Relaxed structures: NiAuAg6In4

Biaxial strain was applied to NiAuAg6In4 in the (010) plane. Positive strain is tensile. Indices refer to the conventional cell of the ordered crystal (Cm). The atoms and the rest of the lattice relaxed, so that the only stress is the imposed one.

NiAuAg6In4 (Cm), -2% biaxial strain in the (010) plane, relaxed in r2SCAN (VASP):
{"group": "Cm", "cell": {"a": 9.977, "b": 9.868, "c": 5.021, "beta": 119.59}, "sites": [["Ag", "2a", 0.2466, 0.5, 0.3392], ["Ag", "2a", 0.2577, 0, 0.3618], ["Ag", "4b", 0.0758, 0.2574, 0.9857], ["Ag", "4b", 0.2475, 0.2492, 0.6489], ["Au", "2a", 0.4232, 0.5, 0.0105], ["In", "2a", 0.0848, 0.5, 0.6834], ["In", "2a", 0.1046, 0, 0.7074], ["In", "4b", 0.4074, 0.2436, 0.3001], ["Ni", "2a", 0.4217, 0, 0.0284]]}

NiAuAg6In4 (Cm), -2% biaxial strain in the (010) plane, relaxed in PBEsol (VASP):
{"group": "Cm", "cell": {"a": 9.868, "b": 9.762, "c": 4.969, "beta": 119.61}, "sites": [["Ag", "2a", 0.2473, 0.5, 0.3402], ["Ag", "2a", 0.2577, 0, 0.3602], ["Ag", "4b", 0.0758, 0.2564, 0.9867], ["Ag", "4b", 0.2472, 0.2494, 0.6496], ["Au", "2a", 0.4231, 0.5, 0.0097], ["In", "2a", 0.0855, 0.5, 0.6847], ["In", "2a", 0.1043, 0, 0.7058], ["In", "4b", 0.407, 0.244, 0.301], ["Ni", "2a", 0.4221, 0, 0.0247]]}

NiAuAg6In4 (Cm), -1% biaxial strain in the (010) plane, relaxed in r2SCAN (VASP):
{"group": "Cm", "cell": {"a": 10.079, "b": 9.761, "c": 5.072, "beta": 119.59}, "sites": [["Ag", "2a", 0.2462, 0.5, 0.3368], ["Ag", "2a", 0.2575, 0, 0.3619], ["Ag", "4b", 0.0752, 0.2574, 0.9865], ["Ag", "4b", 0.2479, 0.2497, 0.6498], ["Au", "2a", 0.4235, 0.5, 0.0084], ["In", "2a", 0.085, 0.5, 0.6821], ["In", "2a", 0.1062, 0, 0.7099], ["In", "4b", 0.4069, 0.2444, 0.2992], ["Ni", "2a", 0.4216, 0, 0.03]]}

NiAuAg6In4 (Cm), -1% biaxial strain in the (010) plane, relaxed in PBEsol (VASP):
{"group": "Cm", "cell": {"a": 9.969, "b": 9.659, "c": 5.02, "beta": 119.61}, "sites": [["Ag", "2a", 0.247, 0.5, 0.3384], ["Ag", "2a", 0.2573, 0, 0.3599], ["Ag", "4b", 0.0754, 0.2565, 0.9879], ["Ag", "4b", 0.2477, 0.2497, 0.6506], ["Au", "2a", 0.4231, 0.5, 0.0078], ["In", "2a", 0.0857, 0.5, 0.684], ["In", "2a", 0.1056, 0, 0.7077], ["In", "4b", 0.4064, 0.2446, 0.3001], ["Ni", "2a", 0.4221, 0, 0.0251]]}

NiAuAg6In4 (Cm), +1% biaxial strain in the (010) plane, relaxed in r2SCAN (VASP):
{"group": "Cm", "cell": {"a": 10.282, "b": 9.556, "c": 5.175, "beta": 119.59}, "sites": [["Ag", "2a", 0.2449, 0.5, 0.3303], ["Ag", "2a", 0.2569, 0, 0.363], ["Ag", "4b", 0.074, 0.2582, 0.9886], ["Ag", "4b", 0.2492, 0.2508, 0.6515], ["Au", "2a", 0.4239, 0.5, 0.0023], ["In", "2a", 0.0849, 0.5, 0.6784], ["In", "2a", 0.1111, 0, 0.7183], ["In", "4b", 0.4052, 0.2465, 0.2961], ["Ni", "2a", 0.4216, 0, 0.0352]]}

NiAuAg6In4 (Cm), +1% biaxial strain in the (010) plane, relaxed in PBEsol (VASP):
{"group": "Cm", "cell": {"a": 10.17, "b": 9.455, "c": 5.121, "beta": 119.61}, "sites": [["Ag", "2a", 0.2457, 0.5, 0.334], ["Ag", "2a", 0.2559, 0, 0.3586], ["Ag", "4b", 0.0751, 0.2566, 0.9912], ["Ag", "4b", 0.2495, 0.2503, 0.6529], ["Au", "2a", 0.4225, 0.5, 0.0021], ["In", "2a", 0.0856, 0.5, 0.6827], ["In", "2a", 0.1088, 0, 0.7129], ["In", "4b", 0.4052, 0.246, 0.2973], ["Ni", "2a", 0.4217, 0, 0.0269]]}

NiAuAg6In4 (Cm), +2% biaxial strain in the (010) plane, relaxed in r2SCAN (VASP):
{"group": "Cm", "cell": {"a": 10.384, "b": 9.46, "c": 5.226, "beta": 119.59}, "sites": [["Ag", "2a", 0.2434, 0.5, 0.3272], ["Ag", "2a", 0.2563, 0, 0.3621], ["Ag", "4b", 0.0734, 0.2583, 0.9899], ["Ag", "4b", 0.2503, 0.2512, 0.6525], ["Au", "2a", 0.4238, 0.5, 0.9984], ["In", "2a", 0.0844, 0.5, 0.677], ["In", "2a", 0.1137, 0, 0.7223], ["In", "4b", 0.4045, 0.2479, 0.2948], ["Ni", "2a", 0.422, 0, 0.0388]]}

NiAuAg6In4 (Cm), +2% biaxial strain in the (010) plane, relaxed in PBEsol (VASP):
{"group": "Cm", "cell": {"a": 10.271, "b": 9.36, "c": 5.172, "beta": 119.61}, "sites": [["Ag", "2a", 0.2448, 0.5, 0.332], ["Ag", "2a", 0.2552, 0, 0.3576], ["Ag", "4b", 0.0749, 0.2567, 0.9931], ["Ag", "4b", 0.2506, 0.2505, 0.654], ["Au", "2a", 0.4224, 0.5, 0.9991], ["In", "2a", 0.0857, 0.5, 0.6821], ["In", "2a", 0.1105, 0, 0.7155], ["In", "4b", 0.4044, 0.2468, 0.2958], ["Ni", "2a", 0.4217, 0, 0.0279]]}

NiAuAg6In4 (Cm), +2% biaxial strain in the (010) plane, other dimensions held, relaxed in r2SCAN (VASP):
{"group": "Cm", "cell": {"a": 10.384, "b": 9.657, "c": 5.226, "beta": 119.59}, "sites": [["Ag", "2a", 0.2436, 0.5, 0.324], ["Ag", "2a", 0.2584, 0, 0.372], ["Ag", "4b", 0.0717, 0.2599, 0.9862], ["Ag", "4b", 0.2482, 0.2527, 0.6478], ["Au", "2a", 0.4256, 0.5, 0.9968], ["In", "2a", 0.0848, 0.5, 0.6751], ["In", "2a", 0.1174, 0, 0.7314], ["In", "4b", 0.4035, 0.248, 0.2927], ["Ni", "2a", 0.4233, 0, 0.0474]]}

NiAuAg6In4 (Cm), +2% biaxial strain in the (010) plane, other dimensions held, relaxed in PBEsol (VASP):
{"group": "Cm", "cell": {"a": 10.271, "b": 9.557, "c": 5.172, "beta": 119.61}, "sites": [["Ag", "2a", 0.2448, 0.5, 0.3307], ["Ag", "2a", 0.2568, 0, 0.3639], ["Ag", "4b", 0.0738, 0.2576, 0.9904], ["Ag", "4b", 0.2491, 0.2514, 0.6506], ["Au", "2a", 0.4234, 0.5, 0.998], ["In", "2a", 0.0857, 0.5, 0.6818], ["In", "2a", 0.113, 0, 0.7208], ["In", "4b", 0.4037, 0.2468, 0.2943], ["Ni", "2a", 0.423, 0, 0.0343]]}
